Computed properties of NdGa2Sb (P4/mmm)

This crystal was derived from LaGa2Sb (P4/mmm) by replacing La by Nd.

We optimised the atoms and lattice with plane-wave PBEsol in VASP, keeping the symmetry. We then ran r2SCAN+SOC (VASP) on the result. For comparison we relaxed it with the machine-learned potential SevenNet-l3i5.

Computing times, on virtual CPUs of a shared Intel Xeon server
Method | k-points | One run
PBEsol (VASP) | 9×9×9 | 1.9 min on 4 CPUs
r2SCAN+SOC (VASP) | 9×9×9 | 20 min on 8 CPUs
r2SCAN (VASP) | 9×9×9 | 3.4 min on 8 CPUs
SevenNet-l3i5 | n/a | under 1 s on 1 CPU
One run is the wall time to compute the 4-atom cell from scratch, at fixed geometry with those k-points, plus any analysis of its bands, orbitals and charges, which differs between methods.

PBEsol: Without U the 4f levels lie too near the Fermi level. r2SCAN+SOC: Without U the 4f levels lie too near the Fermi level; the spins' axis needn't be the easy one; such a functional's orbital moments tend to be too small, by 30 to 50% in metallic Fe and Co and several times over in CoO; the orbital moments and any gap depend on which of an open shell's states the run finds, which needn't be the lowest. Bulk NdGa2Sb was computed with parallel spins. At its relaxed geometry under PBEsol, one antiparallel start ends about 20 meV per magnetic atom higher, and no other order was tried.

The crystal is tetragonal (P4/mmm). Its primitive cell in POSCAR format:
NdGa2Sb
1.0
4.4475 0 0
0 4.4475 0
0 0 4.3705
Ga Sb Nd
2 1 1
Direct
0 0.5 0.5
0.5 0 0.5
0.5 0.5 0
0 0 0

Method | Formation energy (eV/atom) | Spin moment per atom (μB) | Volume per atom (Å³) | Bulk modulus (GPa)
PBEsol | −0.617 | 0.84 | 21.61 | n/a
r2SCAN+SOC | n/a | 0.79 | n/a | n/a
SevenNet-l3i5 | −0.537 | n/a | 23.82 | 54

It has no band gap in PBEsol, and the states at the Fermi level are mainly Nd f. The hybrid HSE06 in the program VASP has no result, as it failed a test of convergence.

At 0 K, SevenNet-l3i5 finds it unstable, with imaginary vibration at the zone centre (down to 30i cm⁻¹).